Relaxed structures: In2Ga3Al3N8

In In2Ga3Al3N8, every Ga atom was replaced by Sc or Y. Each began in the structure of In2Ga3Al3N8, and the atoms and the lattice relaxed within its symmetry.

In2Sc3Al3N8 (Cm), held on the lattice of In2Ga3Al3N8, relaxed in PBE (VASP):
{"group": "Cm", "cell": {"a": 21.963, "b": 3.263, "c": 5.697, "beta": 104.75}, "sites": [["Al", "2a", 0.3758, 0, 0.0375], ["Al", "2a", 0.3771, 0.5, 0.5484], ["Al", "2a", 0.4934, 0, 0.8258], ["In", "2a", 0.1246, 0.5, 0.2823], ["In", "2a", 0.495, 0.5, 0.3327], ["N", "2a", 0.0222, 0, 0.7182], ["N", "2a", 0.0248, 0.5, 0.1597], ["N", "2a", 0.1579, 0, 0.5041], ["N", "2a", 0.1629, 0.5, 0.9813], ["N", "2a", 0.2893, 0, 0.9498], ["N", "2a", 0.2899, 0.5, 0.4623], ["N", "2a", 0.3944, 0.5, 0.2282], ["N", "2a", 0.4039, 0, 0.7373], ["Sc", "2a", 0.1229, 0, 0.7967], ["Sc", "2a", 0.2556, 0, 0.5903], ["Sc", "2a", 0.2604, 0.5, 0.0953]]}
